Hexagonal RuCoNi2 from first principles

The starting structure is that of Co (P6_3/mmc), with 1/2 of the Co replaced by Ni and 1/4 of the Co replaced by Ru in one ordered arrangement.

Structure relaxed by PBEsol in our DFT code. Relaxed separately: the machine-learned potential MACE-MPA-0.

Computing times, on virtual CPUs of a shared AMD EPYC server
Method | k-points | One run
PBEsol (our DFT code) | 16×16×4 | 47 s on 1 CPU
v2-sregTM (VASP) | 16×16×4 | not given
MACE-MPA-0 | n/a | under 1 s on 1 CPU
PBEsol+DMFT (w2dynamics) | 16×16×4 | not given
One run is the wall time to compute the 4-atom cell from scratch, at fixed geometry with those k-points, plus any analysis of its bands, orbitals and charges, which differs between methods. DMFT's k-points and times are for primitive cells, which can have fewer atoms, and one run covers its bands and all the iterations of its loop.

The density of states is a broadened average over interpolated bands, and can be 20% or more from the value at the Fermi level itself. Bulk RuCoNi2 was computed with parallel spins. At its relaxed geometry under PBEsol, the lower of two antiparallel starts ends within 15 meV per magnetic atom, so the true order is left open.

The crystal is hexagonal (P-6m2). Its primitive cell in extended XYZ format, in Å:
4
Lattice="2.5467 0 0 -1.2733 2.2055 0 0 0 8.0738" pbc="T T T"
Co 0 0 0
Ni 0 1.47 1.961
Ni 0 1.47 6.113
Ru 0 0 4.037

At 0 K, PBEsol finds no imaginary vibration at the zone centre. In PBEsol it is unstable against its elements.

Formation energy (eV/atom): PBEsol gives 0.131, MACE-MPA-0 gives 0.130
Bulk modulus (GPa): PBEsol gives 253, MACE-MPA-0 gives 222
Density of states within 0.4 eV of E_F (states/eV per atom): PBEsol gives 1.34
Shear modulus (GPa): PBEsol gives 105, MACE-MPA-0 gives 110

PBEsol in the program Quantum ESPRESSO has no result, as its relaxation didn't settle in 14 steps. r2SCAN in our DFT code has no result, as its electronic state failed the program's own checks.